CoTaC2 (Pnma)

The starting structure is that of TaNiB2 (Pnma), with Ni replaced by Co, and B replaced by C.

VASP relaxed the atoms and the lattice in PBE, with PBE PAW potentials (C, Co, Ta_pv), a 520 eV cutoff, Gaussian smearing of 0.1 eV and 5×7×4 k-points along the computed cell's own vectors. The spins are collinear and spin–orbit coupling is left out, so no moment has an orbital part. An atom's moment is the part within a sphere round it, so the atoms' moments needn't add up to the cell's.

Computing times, on virtual CPUs of a shared server
Method | k-points | Work | Runs | Total CPU time
PBE (VASP) | 5×7×4 | 1 cell of 16 atoms, relaxed | 21 | 4.3 h
A total includes any relaxation, mostly from another method's geometry, and further runs for band edges, spin states, other properties or references, whose cells and meshes can differ.

The atoms moved far, or the cell changed much in shape, as it relaxed. So its bonds may not be those of the starting structure. The PBE formation energy is against the pure elements, each relaxed by the same method, and has no fitted corrections. In a test on known compounds, such values lay typically 0.05 eV per atom from measured enthalpies, and over 0.18 in one case of ten.

The crystal is orthorhombic, Pnma (No. 62), with a = 4.425 Å, b = 4.331 Å, c = 8.343 Å. These and the sites are of the conventional cell, and the computed one has 16 atoms.

Element | Site | Position | Spin moment in PBE (μB)
C | 4c | 0.0029, 1/4, 0.1339 | 0.00
C | 4c | 0.0133, 3/4, 0.3865 | 0.00
Co | 4c | 0.4538, 1/4, 0.1273 | 0.00
Ta | 4c | 0.0143, 3/4, 0.1265 | 0.00

Property | Method and value
Net spin moment of the 16-atom cell | PBE gives 0.00 μB
Formation energy | PBE gives 0.173 eV/atom
Volume | PBE gives 9.99 Å³ per atom

In PBE the state given has no atom with a moment of 0.1 μB or more, and no gap or one of under 0.1 eV. Its spins started with sizes of 2.5 μB on Co. The crystal was first relaxed from a start with parallel spins, and two other patterns of signs were then tried at that geometry. Both ended with much the same moments as the first. An order that wasn't tried may lie lower. The relaxation kept the symmetry of the atoms and their starting spins. Any distortions of under 0.02 Å were then averaged out.

As the formation energy is positive, the crystal is unstable against its elements in this method.